Relaxed structures: Ga7As5Sb2

One point defect at a time was put into Ga7As5Sb2: As vacancy (site 1 of 3); Sb-on-As antisite (site 3 of 3). The perfect cell has 28 atoms. Its lattice was held, and the atoms relaxed.

Ga7As5Sb2 (Imm2), relaxed in r2SCAN+D3(BJ)-ATM:
{"group": "Imm2", "cell": {"a": 4.094, "b": 28.656, "c": 5.752}, "sites": [["As", "2a", 0, 0, 0.2477], ["As", "4d", 0, 0.1369, 0.2511], ["As", "4d", 0, 0.4313, 0.2485], ["Ga", "2b", 0, 0.5, 0.9926], ["Ga", "4d", 0, 0.0688, 0.9914], ["Ga", "4d", 0, 0.2086, 0.0232], ["Ga", "4d", 0, 0.3633, 0.99], ["Sb", "4d", 0, 0.2881, 0.2507]]}

A neutral As vacancy (site 1 of 3) in Ga7As5Sb2 (Imm2), 28-atom cell, spin-polarized, relaxed in r2SCAN:
27
Lattice="-4.1087 0 -5.7816 -4.1087 0 5.7816 -2.0543 14.3776 2.8908" pbc="T T T"
Ga -2.082 0.044 -2.798
Ga -6.153 12.368 -2.781
Ga -6.046 0.403 -2.741
As -4.351 3.893 -1.576
Sb -4.133 8.276 -1.44
As -4.007 0.192 -1.242
Ga -7.901 1.997 -0.153
Ga -4.157 5.934 -0.235
Ga -4.11 10.463 0.079
Ga -8.204 10.569 0.086
Ga -3.904 2.259 0.247
Sb -2.106 5.753 1.414
Sb -6.168 6.101 1.447
As -6.132 2.017 1.497
As -2.053 10.372 1.478
As -6.15 10.511 1.492
Ga -2.339 3.108 2.511
Ga -2.07 8.182 2.706
Ga -6.178 8.402 2.753
Ga -6.329 3.949 3.007
Ga -6.113 12.498 3.002
As -4.152 3.925 4.212
Sb -4.114 8.324 4.353
As -8.196 12.437 4.389
As -4.065 12.637 4.446
Ga -4.118 5.981 5.625
As -6.145 14.342 7.241

A neutral As vacancy (site 1 of 3) in Ga7As5Sb2 (Imm2), 28-atom cell, spin-polarized, relaxed in PBEsol:
27
Lattice="-4.1005 0 -5.7675 -4.1005 0 5.7675 -2.0502 14.3647 2.8838" pbc="T T T"
Ga -2.079 0.048 -2.792
Ga -6.143 12.351 -2.776
Ga -6.036 0.403 -2.739
As -4.363 3.885 -1.586
Sb -4.13 8.265 -1.432
As -4 0.203 -1.239
Ga -4.146 5.922 -0.237
Ga -7.899 2 -0.145
Ga -4.102 10.455 0.078
Ga -8.191 10.567 0.083
Ga -3.877 2.264 0.251
Sb -2.103 5.725 1.423
Sb -6.149 6.098 1.449
As -6.103 2.02 1.488
As -2.051 10.354 1.476
As -6.139 10.506 1.487
Ga -2.318 3.094 2.511
Ga -2.071 8.158 2.693
Ga -6.168 8.398 2.747
Ga -6.319 3.946 3.004
Ga -6.104 12.492 2.992
As -4.137 3.933 4.192
Sb -4.107 8.318 4.35
As -8.182 12.427 4.375
As -4.06 12.635 4.435
Ga -4.107 5.978 5.617
As -6.134 14.326 7.218

A neutral Sb-on-As antisite (site 3 of 3) in Ga7As5Sb2 (Imm2), 28-atom cell, relaxed in r2SCAN:
28
Lattice="-4.1087 0 -5.7816 -4.1087 0 5.7816 -2.0543 14.3776 2.8908" pbc="T T T"
Ga -6.163 12.387 -2.852
Ga -6.156 3.953 -2.82
Sb -4.108 0 -1.434
As -4.109 4.011 -1.447
Sb -4.11 8.305 -1.45
Ga -4.109 6.048 -0.122
Ga -8.217 1.99 0.039
Ga -4.109 2.119 0.094
Ga -8.21 10.425 0.071
Ga -4.116 10.442 0.074
Sb -6.164 6.073 1.441
Sb -2.053 6.105 1.444
As -6.163 10.366 1.444
As -2.055 10.433 1.438
As -6.162 2.011 1.451
As -2.055 2.018 1.452
Ga -6.163 8.329 2.769
Ga -2.054 8.381 2.765
Ga -6.074 0 2.855
Ga -2.142 0 2.855
Ga -6.17 3.936 2.964
Ga -6.163 12.259 2.984
As -4.109 0 4.343
As -4.109 3.945 4.329
Sb -4.108 8.273 4.335
As -8.216 12.367 4.342
As -4.11 12.36 4.343
Ga -4.109 5.997 5.656

A neutral Sb-on-As antisite (site 3 of 3) in Ga7As5Sb2 (Imm2), 28-atom cell, relaxed in PBEsol:
28
Lattice="-4.1005 0 -5.7675 -4.1005 0 5.7675 -2.0502 14.3647 2.8838" pbc="T T T"
Ga -6.144 3.946 -2.814
Ga -6.151 12.379 -2.843
Sb -4.1 0 -1.43
As -4.1 4.006 -1.445
Sb -4.102 8.299 -1.442
Ga -4.1 6.043 -0.127
Ga -8.201 1.985 0.041
Ga -4.101 2.116 0.096
Ga -8.195 10.418 0.07
Ga -4.107 10.436 0.074
As -6.151 2.007 1.446
As -2.05 2.015 1.447
Sb -6.152 6.065 1.442
Sb -2.049 6.1 1.446
As -6.151 10.358 1.439
As -2.05 10.427 1.434
Ga -2.14 0 2.849
Ga -6.15 8.321 2.756
Ga -2.051 8.375 2.752
Ga -6.06 0 2.85
Ga -6.157 3.928 2.958
Ga -6.151 12.248 2.98
As -4.1 0 4.333
As -4.101 3.937 4.318
Sb -4.099 8.265 4.329
As -4.1 12.35 4.331
As -8.201 12.358 4.33
Ga -4.101 5.989 5.636

A neutral Sb-on-As antisite (site 3 of 3) in Ga7As5Sb2 (Imm2), 28-atom cell, relaxed in r2SCAN+D3(BJ)-ATM:
28
Lattice="-4.0941 0 -5.7522 -4.0941 0 5.7522 -2.0471 14.3282 2.8761" pbc="T T T"
Ga -6.135 3.939 -2.805
Ga -6.141 12.346 -2.836
Sb -4.093 0 -1.426
As -4.094 3.997 -1.441
Sb -4.094 8.278 -1.442
Ga -4.094 6.028 -0.124
Ga -8.188 1.982 0.04
Ga -4.094 2.112 0.094
Ga -8.182 10.39 0.071
Ga -4.101 10.407 0.074
As -6.141 2.003 1.443
As -2.048 2.011 1.444
Sb -6.141 6.05 1.434
Sb -2.047 6.084 1.438
As -6.141 10.331 1.435
As -2.047 10.399 1.431
Ga -6.052 0 2.841
Ga -2.136 0 2.841
Ga -6.141 8.3 2.752
Ga -2.048 8.353 2.75
Ga -6.148 3.921 2.95
Ga -6.141 12.216 2.97
As -4.094 0 4.322
As -4.095 3.929 4.307
Sb -4.094 8.244 4.314
As -8.188 12.325 4.319
As -4.095 12.317 4.32
Ga -4.095 5.975 5.626
